Relaxed structures: Y4In2O

One point defect at a time was put into Y4In2O: O vacancy; Y-on-In antisite. The perfect cell has 35 atoms. Its lattice was held, and the atoms relaxed.

Y4In2O (I4/mmm), relaxed in r2SCAN:
{"group": "I4/mmm", "cell": {"a": 4.631, "c": 16.451}, "sites": [["In", "4e", 0, 0, 0.3618], ["O", "2a", 0, 0, 0], ["Y", "4c", 0, 0.5, 0], ["Y", "4e", 0, 0, 0.1693]]}

Y4In2O (I4/mmm), relaxed in r2SCAN+D3(BJ):
{"group": "I4/mmm", "cell": {"a": 4.611, "c": 16.355}, "sites": [["In", "4e", 0, 0, 0.3617], ["O", "2a", 0, 0, 0], ["Y", "4c", 0, 0.5, 0], ["Y", "4e", 0, 0, 0.1694]]}

A neutral O vacancy in Y4In2O (I4/mmm), 35-atom cell, relaxed in r2SCAN:
{"group": "I4/m", "cell": {"a": 10.354, "c": 16.451}, "sites": [["In", "4e", 0, 0, 0.3655], ["In", "16i", 0.0992, 0.701, 0.138], ["O", "8h", 0.1015, 0.6995, 0.5], ["Y", "4c", 0, 0.5, 0], ["Y", "4e", 0, 0, 0.177], ["Y", "8h", 0.0997, 0.1998, 0], ["Y", "8h", 0.1001, 0.2013, 0.5], ["Y", "16i", 0.0998, 0.7006, 0.3306]]}

A neutral O vacancy in Y4In2O (I4/mmm), 35-atom cell, relaxed in PBEsol:
{"group": "I4/m", "cell": {"a": 10.255, "c": 16.18}, "sites": [["In", "4e", 0, 0, 0.3664], ["In", "16i", 0.0993, 0.7011, 0.1382], ["O", "8h", 0.1016, 0.6994, 0.5], ["Y", "4c", 0, 0.5, 0], ["Y", "4e", 0, 0, 0.1781], ["Y", "8h", 0.0991, 0.199, 0], ["Y", "8h", 0.1005, 0.2018, 0.5], ["Y", "16i", 0.1002, 0.7002, 0.3315]]}

A neutral O vacancy in Y4In2O (I4/mmm), 35-atom cell, relaxed in r2SCAN+D3(BJ):
{"group": "I4/m", "cell": {"a": 10.311, "c": 16.355}, "sites": [["In", "4e", 0, 0, 0.3655], ["In", "16i", 0.0992, 0.7011, 0.1382], ["O", "8h", 0.1017, 0.6994, 0.5], ["Y", "4c", 0, 0.5, 0], ["Y", "4e", 0, 0, 0.1774], ["Y", "8h", 0.0993, 0.1991, 0], ["Y", "8h", 0.1002, 0.2014, 0.5], ["Y", "16i", 0.0998, 0.7005, 0.3306]]}

A neutral Y-on-In antisite in Y4In2O (I4/mmm), 35-atom cell, relaxed in r2SCAN:
{"group": "I4", "cell": {"a": 10.354, "c": 16.451}, "sites": [["In", "2a", 0, 0, 0.7601], ["In", "8c", 0.0993, 0.7052, 0.2594], ["In", "8c", 0.1059, 0.6999, 0.5362], ["O", "2a", 0, 0, 0.4045], ["O", "8c", 0.0994, 0.698, 0.8961], ["Y", "2a", 0, 0, 0.067], ["Y", "2a", 0, 0, 0.254], ["Y", "2a", 0, 0, 0.5679], ["Y", "4b", 0, 0.5, 0.3923], ["Y", "8c", 0.0987, 0.1969, 0.9024], ["Y", "8c", 0.1012, 0.2012, 0.4006], ["Y", "8c", 0.103, 0.7019, 0.7289], ["Y", "8c", 0.1032, 0.6805, 0.0669]]}

A neutral Y-on-In antisite in Y4In2O (I4/mmm), 35-atom cell, relaxed in PBEsol:
{"group": "I4", "cell": {"a": 10.255, "c": 16.18}, "sites": [["In", "2a", 0, 0, 0.7604], ["In", "8c", 0.1004, 0.7042, 0.2598], ["In", "8c", 0.1067, 0.6999, 0.5362], ["O", "2a", 0, 0, 0.4065], ["O", "8c", 0.0995, 0.6983, 0.8959], ["Y", "2a", 0, 0, 0.0644], ["Y", "2a", 0, 0, 0.2507], ["Y", "2a", 0, 0, 0.5669], ["Y", "4b", 0, 0.5, 0.393], ["Y", "8c", 0.099, 0.197, 0.9022], ["Y", "8c", 0.1004, 0.2008, 0.4], ["Y", "8c", 0.1015, 0.7015, 0.7298], ["Y", "8c", 0.1031, 0.6803, 0.0672]]}

A neutral Y-on-In antisite in Y4In2O (I4/mmm), 35-atom cell, relaxed in r2SCAN+D3(BJ):
{"group": "I4", "cell": {"a": 10.311, "c": 16.355}, "sites": [["In", "2a", 0, 0, 0.76], ["In", "8c", 0.0995, 0.7049, 0.2593], ["In", "8c", 0.1058, 0.6998, 0.5363], ["O", "2a", 0, 0, 0.4053], ["O", "8c", 0.0995, 0.6981, 0.8962], ["Y", "2a", 0, 0, 0.0678], ["Y", "2a", 0, 0, 0.2529], ["Y", "2a", 0, 0, 0.568], ["Y", "4b", 0, 0.5, 0.3924], ["Y", "8c", 0.0987, 0.1969, 0.9023], ["Y", "8c", 0.1011, 0.201, 0.4005], ["Y", "8c", 0.1027, 0.7018, 0.7286], ["Y", "8c", 0.1032, 0.681, 0.0671]]}
